Computed properties of PdCuPtSn (F-43m)

PdCuPtSn was modelled from AgCuNiSn (F-43m; itself made from Ni2CuSn by substitution) by replacing Ni by Pt, then replacing Ag by Pd.

Method
We optimised the atoms and lattice with plane-wave PBE in VASP, keeping the symmetry. For comparison we relaxed it with the machine-learned potential SevenNet-l3i5.

Computing times, on virtual CPUs of a shared server
Method | k-points | One run
PBE (VASP) | 10×10×10 | 72 s on 1 CPU
rSCAN (VASP) | 10×10×10 | 5.6 min on 1 CPU
SevenNet-l3i5 | n/a | under 1 s on 1 CPU
One run is the wall time to compute the 4-atom cell from scratch, at fixed geometry with those k-points, plus any analysis of its bands, orbitals and charges, which differs between methods.

A machine-learned potential finds that this structure, once disturbed, distorts and gains at least 26 meV per atom. The density of states is a broadened average over interpolated bands, and can be 20% or more from the value at the Fermi level itself. The Fermi velocity is from interpolated bands, which at times puts it 10 to 20% too low.

Structure
The crystal is cubic (F-43m). Its primitive cell in JSON:
{"lattice_angstrom": [[0.0, 3.1742, 3.1742], [3.1742, 0.0, 3.1742], [3.1742, 3.1742, 0.0]], "species": ["Pt", "Cu", "Pd", "Sn"], "fractional": [[0.25, 0.25, 0.25], [0.0, 0.0, 0.0], [0.75, 0.75, 0.75], [0.5, 0.5, 0.5]]}

Properties
Method | Formation energy (eV/atom) | Volume per atom (Å³) | Density of states at E_F (states/eV per atom) | Mean Fermi velocity (10⁵ m/s)
PBE | −0.354 | 15.99 | 0.41 | 8.5
SevenNet-l3i5 | −0.381 | 15.99 | n/a | n/a

It has no band gap in PBE.

Stability
At 0 K, SevenNet-l3i5 finds it unstable against strain.